Relaxed structures: SrIrBN

In SrIrBN, one N atom in 8 was replaced by C, O or P. All runs used one cell of 32 atoms, in which the atoms and the lattice relaxed.

SrIrBN (P4/nmm), relaxed in HSE06:
{"group": "P4/nmm", "origin": 2, "cell": {"a": 3.767, "c": 8.031}, "sites": [["B", "2c", 0.25, 0.25, 0.8397], ["Ir", "2a", 0.25, 0.75, 0], ["N", "2c", 0.25, 0.25, 0.6678], ["Sr", "2c", 0.25, 0.25, 0.3396]]}

SrIrBN (P4/nmm), relaxed in HISS:
{"group": "P4/nmm", "origin": 2, "cell": {"a": 3.758, "c": 8.001}, "sites": [["B", "2c", 0.25, 0.25, 0.8403], ["Ir", "2a", 0.25, 0.75, 0], ["N", "2c", 0.25, 0.25, 0.6688], ["Sr", "2c", 0.25, 0.25, 0.3405]]}

C substituting for N in SrIrBN (P4/nmm), 1 in 8, relaxed in r2SCAN:
{"group": "I4mm", "cell": {"a": 7.57, "c": 16.139}, "sites": [["B", "2a", 0, 0, 0.429], ["B", "2a", 0, 0, 0.9205], ["B", "4b", 0, 0.5, 0.4192], ["B", "8c", 0.2479, 0.2479, 0.5801], ["C", "2a", 0, 0, 0.338], ["Ir", "8d", 0, 0.2491, 0.9999], ["Ir", "8d", 0, 0.2536, 0.4995], ["N", "2a", 0, 0, 0.8337], ["N", "4b", 0, 0.5, 0.3332], ["N", "8c", 0.2492, 0.2492, 0.6662], ["Sr", "2a", 0, 0, 0.1663], ["Sr", "2a", 0, 0, 0.6681], ["Sr", "4b", 0, 0.5, 0.1696], ["Sr", "8c", 0.2464, 0.2464, 0.8294]]}

C substituting for N in SrIrBN (P4/nmm), 1 in 8, relaxed in PBEsol:
{"group": "I4mm", "cell": {"a": 7.52, "c": 16.031}, "sites": [["B", "2a", 0, 0, 0.4288], ["B", "2a", 0, 0, 0.9209], ["B", "4b", 0, 0.5, 0.4193], ["B", "8c", 0.2485, 0.2485, 0.5799], ["C", "2a", 0, 0, 0.3367], ["Ir", "8d", 0, 0.2494, 0.9999], ["Ir", "8d", 0, 0.2531, 0.4995], ["N", "2a", 0, 0, 0.8331], ["N", "4b", 0, 0.5, 0.3323], ["N", "8c", 0.2492, 0.2492, 0.667], ["Sr", "2a", 0, 0, 0.1661], ["Sr", "2a", 0, 0, 0.6681], ["Sr", "4b", 0, 0.5, 0.1696], ["Sr", "8c", 0.2466, 0.2466, 0.8296]]}

C substituting for N in SrIrBN (P4/nmm), 1 in 8, relaxed in HSE06:
{"group": "I4mm", "cell": {"a": 7.571, "c": 16.048}, "sites": [["B", "2a", 0, 0, 0.435], ["B", "2a", 0, 0, 0.9193], ["B", "4b", 0, 0.5, 0.4194], ["B", "8c", 0.2469, 0.2469, 0.5793], ["C", "2a", 0, 0, 0.344], ["Ir", "8d", 0, 0.2465, 0.9997], ["Ir", "8d", 0, 0.2566, 0.4992], ["N", "2a", 0, 0, 0.8325], ["N", "4b", 0, 0.5, 0.3333], ["N", "8c", 0.2496, 0.2496, 0.6656], ["Sr", "2a", 0, 0, 0.1666], ["Sr", "2a", 0, 0, 0.6668], ["Sr", "4b", 0, 0.5, 0.1692], ["Sr", "8c", 0.245, 0.245, 0.8292]]}

C substituting for N in SrIrBN (P4/nmm), 1 in 8, relaxed in HISS:
{"group": "I4mm", "cell": {"a": 7.56, "c": 16.001}, "sites": [["B", "2a", 0, 0, 0.4402], ["B", "2a", 0, 0, 0.9153], ["B", "4b", 0, 0.5, 0.4197], ["B", "8c", 0.2428, 0.2428, 0.5794], ["C", "2a", 0, 0, 0.3494], ["Ir", "8d", 0, 0.2392, 0.9989], ["Ir", "8d", 0, 0.2598, 0.4997], ["N", "2a", 0, 0, 0.8293], ["N", "4b", 0, 0.5, 0.3339], ["N", "8c", 0.2498, 0.2498, 0.1652], ["Sr", "2a", 0, 0, 0.1678], ["Sr", "2a", 0, 0, 0.6666], ["Sr", "4b", 0, 0.5, 0.1691], ["Sr", "8c", 0.2444, 0.2444, 0.8284]]}

O substituting for N in SrIrBN (P4/nmm), 1 in 8, relaxed in r2SCAN:
{"group": "I4mm", "cell": {"a": 7.566, "c": 15.982}, "sites": [["B", "2a", 0, 0, 0.427], ["B", "2a", 0, 0, 0.9195], ["B", "4b", 0, 0.5, 0.4196], ["B", "8c", 0.2493, 0.2493, 0.0795], ["Ir", "8d", 0, 0.2496, 0.9996], ["Ir", "8d", 0, 0.2513, 0.4994], ["N", "2a", 0, 0, 0.8322], ["N", "4b", 0, 0.5, 0.3323], ["N", "8c", 0.2489, 0.2489, 0.1668], ["O", "2a", 0, 0, 0.3383], ["Sr", "2a", 0, 0, 0.1674], ["Sr", "2a", 0, 0, 0.6685], ["Sr", "4b", 0, 0.5, 0.1697], ["Sr", "8c", 0.2483, 0.2483, 0.8306]]}

O substituting for N in SrIrBN (P4/nmm), 1 in 8, relaxed in PBEsol:
{"group": "I4mm", "cell": {"a": 7.516, "c": 15.895}, "sites": [["B", "2a", 0, 0, 0.4263], ["B", "2a", 0, 0, 0.9195], ["B", "4b", 0, 0.5, 0.4196], ["B", "8c", 0.2494, 0.2494, 0.0796], ["Ir", "8d", 0, 0.2497, 0.9996], ["Ir", "8d", 0, 0.2512, 0.4995], ["N", "2a", 0, 0, 0.8314], ["N", "4b", 0, 0.5, 0.3315], ["N", "8c", 0.2489, 0.2489, 0.1677], ["O", "2a", 0, 0, 0.337], ["Sr", "2a", 0, 0, 0.1674], ["Sr", "2a", 0, 0, 0.6685], ["Sr", "4b", 0, 0.5, 0.1696], ["Sr", "8c", 0.2481, 0.2481, 0.8307]]}

O substituting for N in SrIrBN (P4/nmm), 1 in 8, relaxed in HSE06:
{"group": "I4mm", "cell": {"a": 7.555, "c": 15.925}, "sites": [["B", "2a", 0, 0, 0.429], ["B", "2a", 0, 0, 0.9189], ["B", "4b", 0, 0.5, 0.4202], ["B", "8c", 0.2496, 0.2496, 0.579], ["Ir", "8d", 0, 0.2484, 0.9993], ["Ir", "8d", 0, 0.2526, 0.4998], ["N", "2a", 0, 0, 0.832], ["N", "4b", 0, 0.5, 0.333], ["N", "8c", 0.2487, 0.2487, 0.1661], ["O", "2a", 0, 0, 0.3403], ["Sr", "2a", 0, 0, 0.1667], ["Sr", "2a", 0, 0, 0.6682], ["Sr", "4b", 0, 0.5, 0.1697], ["Sr", "8c", 0.2484, 0.2484, 0.8306]]}

P substituting for N in SrIrBN (P4/nmm), 1 in 8, relaxed in r2SCAN:
{"group": "I4mm", "cell": {"a": 7.638, "c": 16.269}, "sites": [["B", "2a", 0, 0, 0.4479], ["B", "2a", 0, 0, 0.9191], ["B", "4b", 0, 0.5, 0.4198], ["B", "8c", 0.2447, 0.2447, 0.5797], ["Ir", "8d", 0, 0.2463, 0.999], ["Ir", "8d", 0, 0.2584, 0.5014], ["N", "2a", 0, 0, 0.833], ["N", "4b", 0, 0.5, 0.3347], ["N", "8c", 0.2479, 0.2479, 0.6649], ["P", "2a", 0, 0, 0.3311], ["Sr", "2a", 0, 0, 0.158], ["Sr", "2a", 0, 0, 0.665], ["Sr", "4b", 0, 0.5, 0.1703], ["Sr", "8c", 0.2379, 0.2379, 0.829]]}

P substituting for N in SrIrBN (P4/nmm), 1 in 8, relaxed in PBEsol:
{"group": "I4mm", "cell": {"a": 7.587, "c": 16.136}, "sites": [["B", "2a", 0, 0, 0.4466], ["B", "2a", 0, 0, 0.9203], ["B", "4b", 0, 0.5, 0.42], ["B", "8c", 0.2464, 0.2464, 0.5794], ["Ir", "8d", 0, 0.2474, 0.9992], ["Ir", "8d", 0, 0.2576, 0.5012], ["N", "2a", 0, 0, 0.8327], ["N", "4b", 0, 0.5, 0.3337], ["N", "8c", 0.248, 0.248, 0.6659], ["P", "2a", 0, 0, 0.3295], ["Sr", "2a", 0, 0, 0.1572], ["Sr", "2a", 0, 0, 0.6647], ["Sr", "4b", 0, 0.5, 0.1705], ["Sr", "8c", 0.2377, 0.2377, 0.8294]]}

P substituting for N in SrIrBN (P4/nmm), 1 in 8, relaxed in HSE06:
{"group": "I4mm", "cell": {"a": 7.627, "c": 16.245}, "sites": [["B", "2a", 0, 0, 0.4528], ["B", "2a", 0, 0, 0.9152], ["B", "4b", 0, 0.5, 0.4198], ["B", "8c", 0.2408, 0.2408, 0.5801], ["Ir", "8d", 0, 0.2396, 0.9982], ["Ir", "8d", 0, 0.2607, 0.5017], ["N", "2a", 0, 0, 0.8301], ["N", "4b", 0, 0.5, 0.3353], ["N", "8c", 0.2483, 0.2483, 0.6646], ["P", "2a", 0, 0, 0.3353], ["Sr", "2a", 0, 0, 0.16], ["Sr", "2a", 0, 0, 0.6647], ["Sr", "4b", 0, 0.5, 0.1695], ["Sr", "8c", 0.2379, 0.2379, 0.8285]]}

P substituting for N in SrIrBN (P4/nmm), 1 in 8, relaxed in HISS:
{"group": "I4mm", "cell": {"a": 7.613, "c": 16.203}, "sites": [["B", "2a", 0, 0, 0.455], ["B", "2a", 0, 0, 0.9136], ["B", "4b", 0, 0.5, 0.4199], ["B", "8c", 0.2388, 0.2388, 0.5803], ["Ir", "8d", 0, 0.2375, 0.9977], ["Ir", "8d", 0, 0.2612, 0.502], ["N", "2a", 0, 0, 0.829], ["N", "4b", 0, 0.5, 0.3358], ["N", "8c", 0.2486, 0.2486, 0.6643], ["P", "2a", 0, 0, 0.3374], ["Sr", "2a", 0, 0, 0.1611], ["Sr", "2a", 0, 0, 0.6652], ["Sr", "4b", 0, 0.5, 0.1695], ["Sr", "8c", 0.2378, 0.2378, 0.8277]]}
